Relaxed structures: PbSn5Se6

Films of PbSn5Se6 with (010) faces were cut to different thicknesses. Each has the bulk's composition, and bare surfaces. Indices refer to the conventional cell of the ordered crystal (C2/m). On the cubic axes of the simpler crystal in which Sn and Pb aren't told apart, (010) is of the type {110}. The in-plane lattice was held at the bulk's, and all atoms relaxed.

PbSn5Se6 (C2/m), relaxed in r2SCAN+rVV10:
{"group": "C2/m", "cell": {"a": 7.36, "b": 12.742, "c": 7.359, "beta": 109.49}, "sites": [["Pb", "2a", 0, 0, 0], ["Se", "4i", 0.2445, 0.5, 0.2506], ["Se", "8j", 0.246, 0.3308, 0.7464], ["Sn", "2d", 0, 0.5, 0.5], ["Sn", "4g", 0, 0.3334, 0], ["Sn", "4h", 0, 0.1657, 0.5]]}

The (010) surface of PbSn5Se6 (C2/m), 6.3 Å film, relaxed in r2SCAN:
12
Lattice="7.3981 0.0001 0 -2.47 6.9774 0 0 0 17.2881" pbc="T T F"
Sn 0 0 6.617
Se 4.861 1.646 6.64
Sn 2.464 3.489 6.618
Se 0.067 5.332 6.64
Sn 3.699 0 8.644
Se 1.256 1.727 8.644
Pb -1.235 3.489 8.644
Se 3.672 5.251 8.644
Se 4.861 1.646 10.648
Se 0.067 5.332 10.648
Sn 0 0 10.671
Sn 2.464 3.489 10.671

The (010) surface of PbSn5Se6 (C2/m), 6.3 Å film, relaxed in PBEsol:
12
Lattice="7.3168 0.0004 0 -2.4426 6.8953 0 0 0 17.2881" pbc="T T F"
Sn 0 0 6.64
Se 4.811 1.63 6.65
Sn 2.437 3.448 6.64
Se 0.064 5.265 6.65
Sn 3.658 0 8.644
Se 1.242 1.708 8.644
Pb -1.221 3.448 8.644
Se 3.633 5.188 8.644
Sn 0 0 10.648
Se 4.811 1.63 10.638
Sn 2.437 3.448 10.648
Se 0.064 5.265 10.638

The (010) surface of PbSn5Se6 (C2/m), 6.3 Å film, relaxed in r2SCAN+rVV10:
12
Lattice="7.3602 0.0019 0 -2.4557 6.9373 0 0 0 17.2881" pbc="T T F"
Sn 0 0 6.615
Se 4.836 1.636 6.648
Sn 2.452 3.47 6.615
Se 0.069 5.303 6.648
Sn 3.68 0.001 8.644
Se 1.251 1.717 8.644
Pb -1.228 3.469 8.644
Se 3.653 5.222 8.644
Se 4.836 1.636 10.64
Se 0.069 5.303 10.64
Sn 0 0 10.673
Sn 2.452 3.47 10.673

The (010) surface of PbSn5Se6 (C2/m), 12.7 Å film, relaxed in r2SCAN:
24
Lattice="7.3981 0.0001 0 -2.47 6.9774 0 0 0 23.6225" pbc="T T F"
Sn 0 0 6.274
Sn 2.464 3.489 6.259
Se 4.897 1.691 6.418
Se 0.031 5.286 6.418
Se 1.254 1.741 8.047
Se 3.674 5.236 8.047
Sn 3.699 0 8.207
Pb -1.235 3.489 8.278
Sn 0 0 10.794
Sn 2.464 3.489 10.835
Se 4.942 1.772 11.006
Se -0.014 5.205 11.006
Se 1.221 1.717 12.616
Se 3.707 5.261 12.616
Sn 3.699 0 12.787
Sn -1.235 3.489 12.828
Pb 0 0 15.344
Sn 2.464 3.489 15.416
Se 4.909 1.748 15.575
Se 0.019 5.23 15.575
Se 1.266 1.798 17.204
Se 3.662 5.18 17.204
Sn -1.235 3.489 17.349
Sn 3.699 0 17.363

The (010) surface of PbSn5Se6 (C2/m), 12.7 Å film, relaxed in PBEsol:
24
Lattice="7.3168 0.0004 0 -2.4426 6.8953 0 0 0 23.6225" pbc="T T F"
Se 4.84 1.667 6.529
Se 0.034 5.229 6.529
Sn 0 0 6.582
Sn 2.437 3.448 6.572
Sn 3.658 0 8.373
Se 1.244 1.714 8.4
Pb -1.221 3.448 8.407
Se 3.631 5.181 8.4
Sn 0 0 10.865
Se 4.878 1.733 10.896
Sn 2.437 3.448 10.873
Se -0.004 5.162 10.896
Sn 3.658 0 12.749
Se 1.217 1.715 12.726
Se 3.657 5.181 12.726
Sn -1.221 3.448 12.758
Pb 0 0 15.215
Se 4.852 1.734 15.223
Sn 2.437 3.448 15.25
Se 0.022 5.162 15.223
Sn -1.221 3.448 17.041
Sn 3.658 0 17.051
Se 1.255 1.781 17.093
Se 3.619 5.114 17.093

The (010) surface of PbSn5Se6 (C2/m), 12.7 Å film, relaxed in r2SCAN+rVV10:
24
Lattice="7.3602 0.0019 0 -2.4557 6.9373 0 0 0 23.6225" pbc="T T F"
Sn 0 0 6.379
Sn 2.452 3.47 6.364
Se 4.871 1.68 6.501
Se 0.033 5.259 6.501
Se 1.25 1.731 8.167
Se 3.654 5.208 8.167
Sn 3.68 0.001 8.302
Pb -1.228 3.469 8.369
Sn 0 0 10.798
Sn 2.452 3.47 10.831
Se 4.916 1.76 10.992
Se -0.011 5.179 10.992
Se 1.217 1.71 12.631
Se 3.688 5.229 12.631
Sn 3.68 0.001 12.791
Sn -1.228 3.469 12.825
Pb 0 0 15.254
Sn 2.452 3.47 15.32
Se 4.882 1.739 15.456
Se 0.022 5.2 15.456
Se 1.261 1.79 17.122
Se 3.643 5.149 17.122
Sn -1.228 3.469 17.243
Sn 3.68 0.001 17.259

The (010) surface of PbSn5Se6 (C2/m), 19.0 Å film, relaxed in r2SCAN:
36
Lattice="7.3981 0.0001 0 -2.47 6.9774 0 0 0 29.9569" pbc="T T F"
Sn 0 0 6.427
Se 4.888 1.685 6.445
Sn 2.464 3.489 6.428
Se 0.04 5.292 6.445
Sn 3.699 0 8.275
Se 1.249 1.729 8.258
Se 3.679 5.248 8.258
Pb -1.235 3.489 8.352
Sn 0 0 10.766
Se 4.951 1.761 10.827
Sn 2.464 3.489 10.759
Se -0.023 5.216 10.827
Se 1.245 1.759 12.734
Se 3.683 5.219 12.734
Sn 3.699 0 12.814
Sn -1.235 3.489 12.767
Pb 0 0 14.978
Se 4.877 1.748 14.978
Sn 2.464 3.489 14.978
Se 0.051 5.229 14.978
Sn 3.699 0 17.143
Se 1.245 1.759 17.222
Sn -1.235 3.489 17.19
Se 3.683 5.219 17.222
Se 4.951 1.761 19.129
Se -0.023 5.216 19.129
Sn 0 0 19.191
Sn 2.464 3.489 19.198
Pb -1.235 3.489 21.605
Sn 3.699 0 21.682
Se 1.249 1.729 21.699
Se 3.679 5.248 21.699
Sn 0 0 23.53
Se 4.888 1.685 23.512
Sn 2.464 3.489 23.529
Se 0.04 5.292 23.512

The (010) surface of PbSn5Se6 (C2/m), 19.0 Å film, relaxed in PBEsol:
36
Lattice="7.3168 0.0004 0 -2.4426 6.8953 0 0 0 29.9569" pbc="T T F"
Sn 0 0 6.627
Se 4.834 1.665 6.575
Sn 2.437 3.448 6.629
Se 0.041 5.23 6.575
Sn 3.658 0 8.453
Se 1.239 1.705 8.485
Pb -1.221 3.448 8.485
Se 3.635 5.19 8.485
Sn 0 0 10.818
Se 4.88 1.718 10.849
Sn 2.437 3.448 10.802
Se -0.006 5.178 10.849
Sn 3.658 0 12.848
Se 1.232 1.743 12.797
Sn -1.221 3.448 12.817
Se 3.642 5.153 12.797
Pb 0 0 14.978
Se 4.844 1.752 14.978
Sn 2.437 3.448 14.978
Se 0.03 5.143 14.978
Sn 3.658 0 17.109
Sn -1.221 3.448 17.14
Se 1.232 1.743 17.16
Se 3.642 5.153 17.16
Sn 0 0 19.138
Se 4.88 1.718 19.108
Se -0.006 5.178 19.108
Sn 2.437 3.448 19.155
Sn 3.658 0 21.504
Se 1.239 1.705 21.472
Pb -1.221 3.448 21.472
Se 3.635 5.19 21.472
Sn 0 0 23.33
Sn 2.437 3.448 23.328
Se 4.834 1.665 23.382
Se 0.041 5.23 23.382

The (010) surface of PbSn5Se6 (C2/m), 19.0 Å film, relaxed in r2SCAN+rVV10:
36
Lattice="7.3602 0.0019 0 -2.4557 6.9373 0 0 0 29.9569" pbc="T T F"
Sn 0 0 6.5
Se 4.863 1.676 6.516
Sn 2.452 3.47 6.502
Se 0.042 5.263 6.516
Se 1.244 1.718 8.345
Se 3.66 5.221 8.345
Sn 3.68 0.001 8.36
Pb -1.228 3.469 8.425
Sn 0 0 10.784
Se 4.92 1.744 10.847
Sn 2.452 3.47 10.774
Se -0.015 5.195 10.847
Sn 3.68 0.001 12.83
Se 1.239 1.751 12.758
Sn -1.228 3.469 12.795
Se 3.665 5.188 12.758
Pb 0 0 14.978
Se 4.861 1.75 14.978
Sn 2.452 3.47 14.978
Se 0.044 5.189 14.978
Sn 3.68 0.001 17.127
Se 1.239 1.751 17.199
Sn -1.228 3.469 17.162
Se 3.665 5.188 17.199
Se 4.92 1.744 19.109
Se -0.015 5.195 19.109
Sn 0 0 19.173
Sn 2.452 3.47 19.183
Pb -1.228 3.469 21.532
Sn 3.68 0.001 21.597
Se 1.244 1.718 21.612
Se 3.66 5.221 21.612
Se 4.863 1.676 23.441
Se 0.042 5.263 23.441
Sn 0 0 23.457
Sn 2.452 3.47 23.455
